Computed properties of MnAgIn2SeS3 (Cm)

This crystal was derived from MnAgIn2Se4 (I-42m) by replacing 75% of the Se by S in an ordered pattern.

The geometry is from PBEsol (GPAW, 550 eV cutoff) under symmetry constraints. Values from the machine-learned potential MACE-MPA-0 follow a separate relaxation.

Computing times, on virtual CPUs of a shared Intel Xeon server
Method | k-points | One run
PBEsol (GPAW) | 8×8×8 | 6.6 min on 8 CPUs
r2SCAN (VASP) | 8×8×8 | not given
HSE06 (VASP) | 4×4×4 | not given
MACE-MPA-0 | n/a | under 1 s on 1 CPU
PBEsol+DMFT (w2dynamics) | 6×6×6 | not given
One run is the wall time to compute the 8-atom cell from scratch, at fixed geometry with those k-points, plus any analysis of its bands, orbitals and charges, which differs between methods. DMFT's k-points and times are for primitive cells, which can have fewer atoms, and one run covers its bands and all the iterations of its loop.

The formation energy's elemental references include antiferromagnetic fcc Mn and the S8 molecule. The density of states is a broadened average over interpolated bands, and can be 20% or more from the value at the Fermi level itself. The spins were started parallel, and another order may lie lower. The k-mesh alone can make changes of about 3% in the density of states, so its trend here is hardly resolved.

Monoclinic, Cm (No. 8), with a = 8.357 Å, b = 8.215 Å, c = 7.017 Å, β = 126.1°
Mn 2a (0.515, 0, 0.008)
S 4b (0.119, 0.263, 0.233), 2a (0.617, 0, 0.762)
Se 2a (0.151, 0, 0.778)
Ag 2a (0.988, 0, 0.005)
In 4b (0.496, 0.246, 0.490)

Formation energy (eV/atom): PBEsol gives −0.377, MACE-MPA-0 gives −0.447
Spin moment per atom (μB): PBEsol gives 0.53
Volume per atom (Å³): PBEsol gives 24.31, MACE-MPA-0 gives 25.82
Bulk modulus (GPa): MACE-MPA-0 gives 44
Density of states within 0.4 eV of E_F (states/eV per atom): PBEsol gives 0.31

It has no band gap in PBEsol, and the states at the Fermi level are mainly Mn d and In s. Dynamical mean-field theory (PBEsol+DMFT in w2dynamics; U = 6 eV and J = 0.76 eV on Mn d; a static U of 3 eV on S p and 3 eV on Se p) describes the paramagnet at 600 K. Such results depend on U and J, and some true Mott insulators stay metals. The paramagnet is a metal whose carriers scatter strongly off the large moments of Mn, so no mass enhancement is given. It has unscreened d moments of up to 4.1 μB.

At 0 K, MACE-MPA-0 finds no imaginary vibration in a supercell of 64 atoms.